Relaxed structures: K2Pt4Se3S3

One point defect at a time was put into K2Pt4Se3S3: Se vacancy (site 1 of 2); Pt vacancy (site 3 of 3); Li interstitial. The perfect cell has 24 atoms. Its lattice was held, and the atoms relaxed.

A neutral Se vacancy (site 1 of 2) in K2Pt4Se3S3 (Cm), 24-atom cell, relaxed in PBE (GPAW):
23
Lattice="0 -7.3402 0 -6.3669 -3.6701 0.0053 -4.234 0 -12.9876" pbc="T T T"
K -8.335 -7.265 -12.417
Se -8.483 -3.691 -10.917
S -5.336 -1.913 -10.827
S -5.214 -5.77 -10.611
Pt -9.435 -9.096 -9.776
Pt -6.462 -7.56 -9.737
Pt -6.307 -3.758 -9.697
Pt -3.251 -1.89 -9.712
S -4.128 -3.711 -8.55
Se -7.505 -5.687 -8.443
K -4.12 -7.246 -7.139
K -6.223 -3.585 -5.981
Se -6.483 -7.29 -4.541
S -3.202 -5.415 -4.452
S -3.205 -1.821 -4.455
Pt -4.263 -7.289 -3.306
Pt -1.157 -5.493 -3.304
Pt -4.216 -3.618 -3.295
Pt -1.159 -1.745 -3.308
Se -5.379 -9.178 -2.055
S -2.132 -7.29 -2.148
Se -5.382 -5.398 -2.057
K -1.992 -3.624 -0.548

A neutral Pt vacancy (site 3 of 3) in K2Pt4Se3S3 (Cm), 24-atom cell, relaxed in PBE (GPAW):
23
Lattice="0 -7.3402 0 -6.3669 -3.6701 0.0053 -4.234 0 -12.9876" pbc="T T T"
K -7.783 -7.34 -12.026
Se -8.695 -3.67 -11.097
S -5.298 -5.415 -11.025
S -5.298 -1.925 -11.025
Pt -6.443 -3.67 -9.86
Pt -3.359 -5.485 -9.808
Pt -3.359 -1.856 -9.808
S -4.334 -3.67 -8.647
Se -7.736 -9.375 -8.443
Se -7.736 -5.305 -8.443
K -4.178 -7.34 -7.033
K -6.242 -3.67 -5.82
Se -6.415 -7.34 -4.484
S -3.136 -5.465 -4.404
S -3.136 -1.875 -4.404
Pt -4.193 -7.34 -3.254
Pt -1.085 -5.549 -3.255
Pt -1.085 -1.791 -3.255
Pt -4.15 -3.67 -3.243
S -2.066 -7.34 -2.099
Se -5.303 -9.228 -1.998
Se -5.303 -5.452 -1.998
K -1.837 -3.67 -0.622

A neutral Li interstitial in K2Pt4Se3S3 (Cm), 24-atom cell, relaxed in PBE (GPAW):
25
Lattice="0 -7.3402 0 -6.3669 -3.6701 0.0053 -4.234 0 -12.9876" pbc="T T T"
K -8.288 -7.34 -12.381
Se -8.55 -3.67 -10.93
S -5.275 -5.542 -10.844
S -5.275 -1.799 -10.844
Pt -6.289 -7.34 -9.704
Pt -3.229 -5.47 -9.705
Pt -6.332 -3.67 -9.656
Pt -3.229 -1.87 -9.705
S -4.143 -3.67 -8.495
Se -7.477 -9.075 -8.423
Se -7.477 -5.605 -8.423
K -4.165 -7.34 -7.059
Li -2.466 -3.67 -6.411
K -6.321 -3.67 -5.891
Se -6.503 -7.34 -4.586
S -3.139 -5.415 -4.519
S -3.139 -1.925 -4.519
Pt -4.229 -7.34 -3.38
Pt -1.125 -5.542 -3.313
Pt -4.192 -3.67 -3.321
Pt -1.125 -1.798 -3.313
S -2.108 -7.34 -2.172
Se -5.342 -9.226 -2.083
Se -5.342 -5.455 -2.083
K -1.94 -3.67 -0.531
